Relaxed structures: Ir2Si

Films of Ir2Si with (010) faces were cut to different thicknesses. Each has the bulk's composition, and bare surfaces. The in-plane lattice was held at the bulk's, and all atoms relaxed.

The (010) surface of Ir2Si (Pnma), 4.0 Å film, relaxed in r2SCAN:
12
Lattice="7.6705 0 0 0 5.2803 0 0 0 14.992" pbc="T T F"
Ir 1.585 0.1 6.522
Si 4.433 1.652 6.471
Ir 2.25 2.74 6.522
Si 7.073 4.292 6.471
Ir 7.107 1.832 6.57
Ir 4.399 4.472 6.57
Ir 3.271 0.808 8.422
Ir 0.564 3.448 8.422
Si 0.597 0.988 8.521
Ir 5.42 2.54 8.47
Si 3.238 3.628 8.521
Ir 6.085 5.18 8.47

The (010) surface of Ir2Si (Pnma), 4.0 Å film, relaxed in PBEsol:
12
Lattice="7.6468 0 0 0 5.254 0 0 0 14.992" pbc="T T F"
Si 4.458 1.636 6.443
Si 7.012 4.263 6.443
Ir 1.612 0.029 6.561
Ir 7.126 1.767 6.571
Ir 2.212 2.656 6.561
Ir 4.344 4.394 6.571
Ir 3.302 0.86 8.421
Ir 5.435 2.598 8.431
Ir 0.521 3.487 8.421
Ir 6.035 5.225 8.431
Si 0.635 0.991 8.549
Si 3.188 3.618 8.549

The (010) surface of Ir2Si (Pnma), 6.0 Å film, relaxed in r2SCAN:
18
Lattice="7.6705 0 0 0 5.2803 0 0 0 16.9841" pbc="T T F"
Si 4.541 1.567 6.471
Si 6.965 4.207 6.471
Ir 7.12 1.78 6.582
Ir 2.311 2.527 6.598
Ir 4.386 4.42 6.582
Ir 1.524 5.167 6.598
Ir 6.101 0.071 8.492
Ir 3.338 0.86 8.492
Si 0.785 1.112 8.492
Ir 5.405 2.711 8.492
Ir 0.497 3.5 8.492
Si 3.05 3.752 8.492
Ir 7.12 1.78 10.402
Ir 2.311 2.527 10.386
Ir 4.386 4.42 10.402
Ir 1.524 5.167 10.386
Si 4.541 1.567 10.513
Si 6.965 4.207 10.513

The (010) surface of Ir2Si (Pnma), 6.0 Å film, relaxed in PBEsol:
18
Lattice="7.6468 0 0 0 5.254 0 0 0 16.9841" pbc="T T F"
Si 4.533 1.578 6.46
Si 6.938 4.205 6.46
Ir 7.109 1.759 6.584
Ir 2.281 2.511 6.6
Ir 4.361 4.386 6.584
Ir 1.543 5.138 6.6
Ir 6.062 0.07 8.492
Ir 3.336 0.862 8.492
Si 0.782 1.094 8.492
Ir 5.408 2.697 8.492
Ir 0.487 3.489 8.492
Si 3.042 3.721 8.492
Ir 7.109 1.759 10.4
Ir 2.281 2.511 10.384
Ir 4.361 4.386 10.4
Ir 1.543 5.138 10.384
Si 4.533 1.578 10.524
Si 6.938 4.205 10.524

The (010) surface of Ir2Si (Pnma), 8.0 Å film, relaxed in r2SCAN:
24
Lattice="7.6705 0 0 0 5.2803 0 0 0 18.9761" pbc="T T F"
Si 4.516 1.612 6.476
Si 6.99 4.252 6.476
Ir 7.069 1.838 6.567
Ir 2.311 2.579 6.562
Ir 4.437 4.478 6.567
Ir 1.525 5.219 6.562
Ir 6.124 0.112 8.514
Ir 3.296 0.867 8.522
Si 0.773 1.11 8.468
Ir 5.382 2.752 8.514
Ir 0.539 3.507 8.522
Si 3.062 3.75 8.468
Si 4.608 1.53 10.509
Ir 7.131 1.773 10.454
Ir 2.289 2.528 10.462
Si 6.897 4.17 10.509
Ir 4.374 4.413 10.454
Ir 1.547 5.168 10.462
Ir 6.146 0.061 12.414
Ir 3.234 0.802 12.409
Ir 5.36 2.701 12.414
Ir 0.602 3.442 12.409
Si 0.68 1.028 12.5
Si 3.155 3.668 12.5

The (010) surface of Ir2Si (Pnma), 8.0 Å film, relaxed in PBEsol:
24
Lattice="7.6468 0 0 0 5.254 0 0 0 18.9761" pbc="T T F"
Si 4.508 1.618 6.465
Si 6.963 4.245 6.465
Ir 7.077 1.82 6.575
Ir 2.281 2.566 6.565
Ir 4.393 4.447 6.575
Ir 1.542 5.193 6.565
Ir 6.084 0.113 8.502
Ir 3.287 0.872 8.524
Si 0.773 1.089 8.479
Ir 5.386 2.74 8.502
Ir 0.536 3.499 8.524
Si 3.05 3.716 8.479
Si 4.596 1.538 10.497
Ir 7.111 1.755 10.452
Ir 2.261 2.514 10.474
Si 6.874 4.165 10.497
Ir 4.359 4.382 10.452
Ir 1.563 5.141 10.474
Ir 6.105 0.061 12.412
Ir 3.254 0.807 12.401
Ir 5.365 2.688 12.412
Ir 0.57 3.434 12.401
Si 0.684 1.009 12.511
Si 3.139 3.636 12.511
